CrMoO6 (P4cc)

CrMoO6 was derived from WMoO6 (P4cc; itself made from WO3 by substitution) by replacing W by Cr.

VASP relaxed the cell in PBEsol, with PBE PAW potentials (O, Cr_pv, Mo_sv), a 520 eV cutoff, Gaussian smearing of 0.02 eV. That geometry also served for the hybrid B3LYP (VASP) and r2SCAN (VASP).

Computing times, on virtual CPUs of a shared server
Method | k-points | One run
PBEsol (VASP) | 5×5×3 | 3.1 min on 1 CPU
r2SCAN (VASP) | 5×5×3 | 2.8 min on 4 CPUs
B3LYP (VASP) | 3×3×2 | 19 min on 6 CPUs
One run is the wall time to compute the 16-atom cell from scratch, at fixed geometry with those k-points, plus any analysis of its bands, orbitals and charges, which differs between methods.

A machine-learned potential finds that this structure, once disturbed, distorts and gains at least 64 meV per atom. The properties listed below are for a state with no moment on Cr.

Band gap (eV): PBEsol gives 0.00, B3LYP gives 1.08, r2SCAN gives 0.12
Formation energy (eV/atom): PBEsol gives −1.761
Volume per atom (Å³): PBEsol gives 12.61

It has no band gap in PBEsol. The machine-learned potential MACE-MPA-0 has no result, as it relaxes the crystal to another structure.

The crystal is tetragonal (P4cc). Its primitive cell in POSCAR format:
CrMoO6
1.0
4.8967 0 0
0 -4.8967 0
0 0 -8.4137
O Mo Cr
12 2 2
Direct
0.3085 0.1752 0.2512
0.8248 0.6915 0.7512
0.3085 0.8248 0.7512
0.1752 0.3085 0.7512
0.8248 0.3085 0.2512
0.6915 0.8248 0.2512
0.1752 0.6915 0.2512
0.6915 0.1752 0.7512
0 0 0.9873
0.5 0.5 0.5019
0 0 0.4873
0.5 0.5 0.0019
0.5 0.5 0.705
0.5 0.5 0.205
0 0 0.801
0 0 0.301

Cr has 5 O at 1.57 to 1.79 Å; Mo has 5 O at 1.71 to 1.89 Å.